Relaxed structures: InN

In InN, one In atom in 16 was replaced by V, Se or Nb. All runs used one cell of 32 atoms, in which the atoms and the lattice relaxed.

V substituting for In in InN (Fm-3m), 1 in 16, spin-polarized, relaxed in r2SCAN:
{"group": "Im-3m", "cell": {"a": 9.266}, "sites": [["In", "6b", 0, 0, 0.5], ["In", "24h", 0, 0.2484, 0.2484], ["N", "8c", 0.25, 0.25, 0.25], ["N", "12d", 0, 0.25, 0.5], ["N", "12e", 0, 0, 0.2412], ["V", "2a", 0, 0, 0]]}

V substituting for In in InN (Fm-3m), 1 in 16, spin-polarized, relaxed in PBEsol:
{"group": "Im-3m", "cell": {"a": 9.251}, "sites": [["In", "6b", 0, 0, 0.5], ["In", "24h", 0, 0.2483, 0.2483], ["N", "8c", 0.25, 0.25, 0.25], ["N", "12d", 0, 0.25, 0.5], ["N", "12e", 0, 0, 0.2385], ["V", "2a", 0, 0, 0]]}

V substituting for In in InN (Fm-3m), 1 in 16, spin-polarized, relaxed in r2SCAN+D3(BJ):
{"group": "Im-3m", "cell": {"a": 9.234}, "sites": [["In", "6b", 0, 0, 0.5], ["In", "24h", 0, 0.2484, 0.2484], ["N", "8c", 0.25, 0.25, 0.25], ["N", "12d", 0, 0.25, 0.5], ["N", "12e", 0, 0, 0.2413], ["V", "2a", 0, 0, 0]]}

Se substituting for In in InN (Fm-3m), 1 in 16, relaxed in r2SCAN:
{"group": "R3m", "cell": {"a": 13.241, "c": 8.163}, "sites": [["In", "9b", 0.0813, 0.1625, 0.6787], ["In", "9b", 0.1674, 0.3347, 0.3376], ["In", "9b", 0.1711, 0.0856, 0.3456], ["In", "18c", 0.0851, 0.4155, 0.6639], ["N", "3a", 0, 0, 0.5053], ["N", "9b", 0.0007, 0.5004, 0.5011], ["N", "9b", 0.0727, 0.1454, 0.1598], ["N", "9b", 0.1782, 0.0891, 0.8256], ["N", "18c", 0.0832, 0.4137, 0.1615], ["Se", "3a", 0, 0, 0.0503]]}

Se substituting for In in InN (Fm-3m), 1 in 16, relaxed in PBEsol:
{"group": "R3m", "cell": {"a": 13.208, "c": 8.128}, "sites": [["In", "9b", 0.0816, 0.1632, 0.6775], ["In", "9b", 0.1677, 0.3354, 0.3383], ["In", "9b", 0.1701, 0.0851, 0.344], ["In", "18c", 0.085, 0.416, 0.6655], ["N", "3a", 0, 0, 0.5039], ["N", "9b", 0.0003, 0.5002, 0.5019], ["N", "9b", 0.073, 0.1461, 0.1576], ["N", "9b", 0.1762, 0.0881, 0.8274], ["N", "18c", 0.0833, 0.4144, 0.1625], ["Se", "3a", 0, 0, 0.0418]]}

Se substituting for In in InN (Fm-3m), 1 in 16, relaxed in r2SCAN+D3(BJ):
{"group": "R3m", "cell": {"a": 13.19, "c": 8.127}, "sites": [["In", "9b", 0.0814, 0.1627, 0.6782], ["In", "9b", 0.1673, 0.3346, 0.3375], ["In", "9b", 0.1709, 0.0855, 0.3453], ["In", "18c", 0.0851, 0.4157, 0.6642], ["N", "3a", 0, 0, 0.5043], ["N", "9b", 0.0004, 0.5002, 0.5016], ["N", "9b", 0.0729, 0.1459, 0.1593], ["N", "9b", 0.1777, 0.0889, 0.8259], ["N", "18c", 0.0832, 0.4139, 0.1622], ["Se", "3a", 0, 0, 0.0484]]}

Nb substituting for In in InN (Fm-3m), 1 in 16, relaxed in r2SCAN:
32
Lattice="4.6716 4.6712 4.6723 4.6737 -4.6754 4.6744 4.6733 4.6733 -4.676" pbc="T T T"
Nb 4.733 4.729 -4.614
N 7 2.345 -2.345
In 7.022 4.67 -2.323
In 4.698 -0.001 -0.001
N 9.328 2.168 -0.019
N 4.662 2.333 -0.005
In 6.995 2.329 -0.004
N 7.003 4.668 -0.009
In 9.342 4.697 -0.003
N 9.333 7.103 -0.014
N 9.328 -0.016 2.167
N 7.004 -2.342 2.344
N 4.662 -0.005 2.333
In 6.994 -0.004 2.33
In 4.667 2.346 2.346
N 7.014 2.33 2.332
In 9.34 2.35 2.35
N 11.662 2.316 2.318
In 7 4.669 2.322
N 9.337 4.665 2.33
In 11.69 4.669 2.346
In 9.339 6.995 2.33
In 7.021 -2.323 4.671
N 7.001 -0.009 4.669
In 9.342 -0.003 4.702
In 7.001 2.322 4.67
N 9.338 2.33 4.665
In 11.689 2.345 4.67
N 6.838 4.657 4.656
N 11.765 4.663 4.662
In 9.339 2.328 6.998
N 9.334 -0.011 7.096

Nb substituting for In in InN (Fm-3m), 1 in 16, relaxed in PBEsol:
32
Lattice="4.6643 4.6641 4.6648 4.6674 -4.6706 4.6682 4.6675 4.6675 -4.6713" pbc="T T T"
N 6.992 2.349 -2.343
In 7.017 4.664 -2.319
In 4.701 -0.001 -0.002
N 9.308 2.144 -0.028
N 4.656 2.327 -0.004
In 6.983 2.326 -0.006
N 6.991 4.663 -0.011
In 9.33 4.701 -0.005
N 9.317 7.096 -0.018
Nb 9.407 0.073 0.077
N 9.308 -0.026 2.142
N 6.993 -2.341 2.348
N 4.656 -0.004 2.327
In 6.982 -0.005 2.327
In 4.661 2.347 2.346
N 7.013 2.325 2.326
In 9.327 2.35 2.349
N 11.637 2.302 2.303
In 6.989 4.662 2.316
N 9.327 4.656 2.324
In 11.678 4.662 2.343
In 9.326 6.982 2.323
N 6.807 4.641 4.64
N 11.76 4.651 4.65
In 7.016 -2.318 4.664
N 6.99 -0.011 4.664
In 9.33 -0.005 4.704
In 6.99 2.316 4.663
N 9.327 2.324 4.657
In 11.677 2.343 4.662
In 9.326 2.322 6.984
N 9.317 -0.017 7.092
